Relaxed structures: Sb4S3Te3

In a sheet of Sb4S3Te3, one Sb atom in 8 (site 2 of 2) was replaced by Sn or Pb. All runs used one cell of 20 atoms, in which the atoms and the in-plane lattice relaxed.

A sheet of Sb4S3Te3, relaxed in PBE (GPAW):
20
Lattice="-4.1167 7.1172 0 -4.1167 -7.1172 0 0 0 20.1067" pbc="T T F"
Te -4.117 -4.788 6.453
Te -4.117 2.329 6.453
S -6.175 -1.171 6.717
S -2.058 -1.171 6.717
Sb -4.117 -2.262 8.099
Sb -4.117 4.856 8.099
Sb -6.175 1.046 8.196
Sb -2.058 1.046 8.196
Te -2.058 -3.559 10.053
S -4.117 0 10.053
S 0 0 10.053
Te -2.058 3.559 10.053
Sb -6.175 -1.046 11.911
Sb -2.058 -1.046 11.911
Sb -4.117 -4.856 12.008
Sb -4.117 2.262 12.008
S -6.175 1.171 13.39
S -2.058 1.171 13.39
Te -4.117 -2.329 13.653
Te -4.117 4.788 13.653

Sn substituting for Sb (site 2 of 2) in a sheet of Sb4S3Te3, 1 in 8, relaxed in PBE (GPAW):
20
Lattice="-4.1313 7.1313 0 -4.1313 -7.1313 0 0 0 20.1067" pbc="T T F"
Te -4.131 -4.856 6.443
Te -4.131 2.336 6.45
S -6.145 -1.163 6.758
S -2.118 -1.163 6.758
Sn -4.131 -2.233 8.123
Sb -6.184 1.032 8.139
Sb -2.079 1.032 8.139
Sb -4.131 4.86 8.202
S -4.131 -0.059 9.98
Te -6.181 3.558 10.064
Te -2.082 3.558 10.064
S -4.131 7.082 10.063
Sb -6.202 -1.045 11.853
Sb -2.06 -1.045 11.853
Sb -4.131 2.343 12.023
Sb -4.131 -4.852 12.11
S -6.249 1.178 13.381
S -2.014 1.178 13.381
Te -4.131 4.835 13.625
Te -4.131 -2.314 13.658

Pb substituting for Sb (site 2 of 2) in a sheet of Sb4S3Te3, 1 in 8, relaxed in PBE (GPAW):
20
Lattice="-4.1437 7.1962 0 -4.1437 -7.1962 0 0 0 20.1067" pbc="T T F"
Te -4.144 -4.908 6.433
Te -4.144 2.405 6.447
S -6.43 -1.102 6.655
S -1.858 -1.102 6.655
Sb -4.144 5.001 7.959
Pb -4.144 -2.235 8.061
Sb -6.282 1.115 8.179
Sb -2.005 1.115 8.179
S -4.144 -7.127 10.008
Te -6.2 3.539 10.125
Te -2.087 3.539 10.125
S -4.144 0.063 10.291
Sb -4.144 -4.927 11.863
Sb -6.195 -1.081 11.982
Sb -2.092 -1.081 11.982
Sb -4.144 2.168 12.032
S -6.18 1.082 13.378
S -2.107 1.082 13.378
Te -4.144 -2.408 13.632
Te -4.144 4.863 13.703
